Crystal record: Ca2CrSbO6 (P21/m)

The starting structure is Materials Project mp-1275082.

Method
VASP relaxed the atoms and the lattice in PBE+U, with PBE PAW potentials (O, Ca_pv, Cr_pv, Sb), a 520 eV cutoff, Gaussian smearing of 0.05 eV, U = 3.7 eV on Cr d and 4×3×4 k-points along the computed cell's own vectors. r2SCAN was run once at that geometry, with no U, from the same starting spins. Its potential for Cr has the 3p shell in the core. The spins are collinear and spin–orbit coupling is left out, so no moment has an orbital part. An atom's moment is the part within a sphere round it, so the atoms' moments needn't add up to the cell's. In a test, such moments on V to Ni lay typically 0.2 to 0.4 μB from measured ordered moments. In a test, a search of spin orders like the one below ended with antiparallel spins for three in four known antiferromagnets, and with parallel ones for seven in eight ferromagnets.

Computing times, on virtual CPUs of a shared server
Method | k-points | Work | Runs | Total CPU time
PBE+U (VASP) | 4×3×4 | 1 cell of 20 atoms, relaxed | 5 | 62 min
r2SCAN (VASP) | 4×3×4 | 1 cell of 20 atoms, fixed geometry | 1 | 32 min
A total includes any relaxation, mostly from another method's geometry, and further runs for band edges, spin states, other properties or references, whose cells and meshes can differ.

The PBE+U formation energy is against the pure elements, each relaxed by the same method but with no U on Cr. It includes the fitted corrections of Wang et al. (2021) that the Materials Project uses: −0.687 eV for each O and −1.999 eV for each Cr. In a test on known compounds, such values lay typically 0.05 eV per atom from measured enthalpies, and over 0.18 in one case of ten. It doesn't show whether the crystal is stable against other compounds.

Results
Net spin moment of the 20-atom cell: PBE+U gives 0.00 μB, r2SCAN gives 0.00 μB
Formation energy: PBE+U gives −2.687 eV/atom
Volume: PBE+U gives 11.97 Å³ per atom

In PBE+U the state given has antiparallel spins that cancel, and a gap at the computed k-points. Its spins started with sizes of 4 μB on Cr. The crystal was first relaxed from a start with parallel spins, and one other pattern of signs was then tried at that geometry. That lay 6 meV per atom of Cr below the first state, so it was relaxed in its turn and is the one given. The first had parallel spins, with a net moment of 6.00 μB for this cell. So small a difference leaves the true order open. The relaxation kept the symmetry of the atoms and their starting spins. Any distortions of under 0.02 Å were then averaged out.

Structure
The crystal is monoclinic (P21/m). Its 20-atom cell in fractional coordinates:
a, b, c = 5.449, 7.836, 5.607 Å; α, β, γ = 90°, 89.99°, 90°
O 0.0999 0.25 0.5318
O 0.9001 0.75 0.4682
O 0.5871 0.75 0.9706
O 0.4128 0.25 0.0294
O 0.7049 0.451 0.6974
O 0.2951 0.951 0.3026
O 0.7049 0.049 0.6974
O 0.2951 0.549 0.3026
O 0.805 0.0496 0.2074
O 0.195 0.5496 0.7926
O 0.805 0.4504 0.2074
O 0.195 0.9504 0.7926
Ca 0.4837 0.75 0.5661
Ca 0.5163 0.25 0.4339
Ca 0.0042 0.75 0.0419
Ca 0.9958 0.25 0.9581
Cr 0.5 0 0
Cr 0.5 0.5 0
Sb 0 0.5 0.5
Sb 0 0 0.5

Spin moments in μB, in the same order of atoms:
PBE+U: 0.00 0.00 0.00 0.00 0.01 −0.01 −0.01 0.01 −0.01 0.01 0.01 −0.01 0.00 0.00 0.00 0.00 2.90 −2.90 0.00 0.00
r2SCAN: 0.00 0.00 0.00 0.00 0.00 0.00 0.00 0.00 0.00 0.00 0.00 0.00 0.00 0.00 0.00 0.00 2.83 −2.83 −0.01 0.01